Relaxed structures: Mg3Nd

In Mg3Nd, a fraction x of the Mg atoms was replaced by Cd. Every composition used one cell of 4 atoms with 3 of these sites, and the atoms and the lattice relaxed.

Mg3Nd (Fm-3m), spin-polarized, relaxed in PBEsol (our DFT code):
{"group": "Fm-3m", "cell": {"a": 7.374}, "sites": [["Mg", "4b", 0, 0, 0.5], ["Mg", "8c", 0.25, 0.25, 0.25], ["Nd", "4a", 0, 0, 0]]}

Mg3Nd (Fm-3m), spin-polarized, relaxed in PBEsol+U (VASP):
{"group": "Fm-3m", "cell": {"a": 7.516}, "sites": [["Mg", "4b", 0, 0, 0.5], ["Mg", "8c", 0.25, 0.25, 0.25], ["Nd", "4a", 0, 0, 0]]}

Mg3Nd (Fm-3m), spin-polarized, relaxed in r2SCAN (our DFT code):
{"group": "Fm-3m", "cell": {"a": 7.492}, "sites": [["Mg", "4b", 0, 0, 0.5], ["Mg", "8c", 0.25, 0.25, 0.25], ["Nd", "4a", 0, 0, 0]]}

Mg3Nd (Fm-3m), spin-polarized, relaxed in HSE06 (our DFT code):
{"group": "Fm-3m", "cell": {"a": 7.576}, "sites": [["Mg", "4b", 0, 0, 0.5], ["Mg", "8c", 0.25, 0.25, 0.25], ["Nd", "4a", 0, 0, 0]]}

Mg3Nd (Fm-3m), spin-polarized, relaxed in HSE12 (our DFT code):
{"group": "Fm-3m", "cell": {"a": 7.605}, "sites": [["Mg", "4b", 0, 0, 0.5], ["Mg", "8c", 0.25, 0.25, 0.25], ["Nd", "4a", 0, 0, 0]]}

Mg2CdNd (Fm-3m), spin-polarized, relaxed in PBEsol+U (VASP):
{"group": "Fm-3m", "cell": {"a": 7.327}, "sites": [["Cd", "4b", 0, 0, 0.5], ["Mg", "8c", 0.25, 0.25, 0.25], ["Nd", "4a", 0, 0, 0]]}

Mg2CdNd (Fm-3m), spin-polarized, relaxed in r2SCAN (our DFT code):
{"group": "Fm-3m", "cell": {"a": 7.332}, "sites": [["Cd", "4b", 0, 0, 0.5], ["Mg", "8c", 0.25, 0.25, 0.25], ["Nd", "4a", 0, 0, 0]]}

Mg2CdNd (Fm-3m), spin-polarized, relaxed in HSE06 (our DFT code):
{"group": "Fm-3m", "cell": {"a": 7.419}, "sites": [["Cd", "4b", 0, 0, 0.5], ["Mg", "8c", 0.25, 0.25, 0.25], ["Nd", "4a", 0, 0, 0]]}

Mg2CdNd (Fm-3m), spin-polarized, relaxed in HSE12 (our DFT code):
{"group": "Fm-3m", "cell": {"a": 7.434}, "sites": [["Cd", "4b", 0, 0, 0.5], ["Mg", "8c", 0.25, 0.25, 0.25], ["Nd", "4a", 0, 0, 0]]}

MgCd2Nd (Fm-3m), spin-polarized, relaxed in PBEsol (our DFT code):
{"group": "Fm-3m", "cell": {"a": 7.236}, "sites": [["Cd", "8c", 0.25, 0.25, 0.25], ["Mg", "4b", 0, 0, 0.5], ["Nd", "4a", 0, 0, 0]]}

MgCd2Nd (Fm-3m), spin-polarized, relaxed in PBEsol+U (VASP):
{"group": "Fm-3m", "cell": {"a": 7.353}, "sites": [["Cd", "8c", 0.25, 0.25, 0.25], ["Mg", "4b", 0, 0, 0.5], ["Nd", "4a", 0, 0, 0]]}

MgCd2Nd (Fm-3m), spin-polarized, relaxed in r2SCAN-L (VASP):
{"group": "Fm-3m", "cell": {"a": 7.387}, "sites": [["Cd", "8c", 0.25, 0.25, 0.25], ["Mg", "4b", 0, 0, 0.5], ["Nd", "4a", 0, 0, 0]]}

MgCd2Nd (Fm-3m), spin-polarized, relaxed in r2SCAN (our DFT code):
{"group": "Fm-3m", "cell": {"a": 7.364}, "sites": [["Cd", "8c", 0.25, 0.25, 0.25], ["Mg", "4b", 0, 0, 0.5], ["Nd", "4a", 0, 0, 0]]}

MgCd2Nd (Fm-3m), spin-polarized, relaxed in HSE06 (our DFT code):
{"group": "Fm-3m", "cell": {"a": 7.459}, "sites": [["Cd", "8c", 0.25, 0.25, 0.25], ["Mg", "4b", 0, 0, 0.5], ["Nd", "4a", 0, 0, 0]]}

MgCd2Nd (Fm-3m), spin-polarized, relaxed in HSE12 (our DFT code):
{"group": "Fm-3m", "cell": {"a": 7.476}, "sites": [["Cd", "8c", 0.25, 0.25, 0.25], ["Mg", "4b", 0, 0, 0.5], ["Nd", "4a", 0, 0, 0]]}

Cd3Nd (Fm-3m), spin-polarized, not the ground state, relaxed in PBEsol (our DFT code):
{"group": "Fm-3m", "cell": {"a": 7.178}, "sites": [["Cd", "4b", 0, 0, 0.5], ["Cd", "8c", 0.25, 0.25, 0.25], ["Nd", "4a", 0, 0, 0]]}

Cd3Nd (Fm-3m), spin-polarized, not the ground state, relaxed in PBEsol+U (VASP):
{"group": "Fm-3m", "cell": {"a": 7.286}, "sites": [["Cd", "4b", 0, 0, 0.5], ["Cd", "8c", 0.25, 0.25, 0.25], ["Nd", "4a", 0, 0, 0]]}

Cd3Nd (Fm-3m), spin-polarized, not the ground state, relaxed in r2SCAN (our DFT code):
{"group": "Fm-3m", "cell": {"a": 7.31}, "sites": [["Cd", "4b", 0, 0, 0.5], ["Cd", "8c", 0.25, 0.25, 0.25], ["Nd", "4a", 0, 0, 0]]}

Cd3Nd (Fm-3m), spin-polarized, not the ground state, relaxed in HSE06 (our DFT code):
{"group": "Fm-3m", "cell": {"a": 7.406}, "sites": [["Cd", "4b", 0, 0, 0.5], ["Cd", "8c", 0.25, 0.25, 0.25], ["Nd", "4a", 0, 0, 0]]}

Cd3Nd (Fm-3m), spin-polarized, not the ground state, relaxed in HSE12 (our DFT code):
{"group": "Fm-3m", "cell": {"a": 7.419}, "sites": [["Cd", "4b", 0, 0, 0.5], ["Cd", "8c", 0.25, 0.25, 0.25], ["Nd", "4a", 0, 0, 0]]}
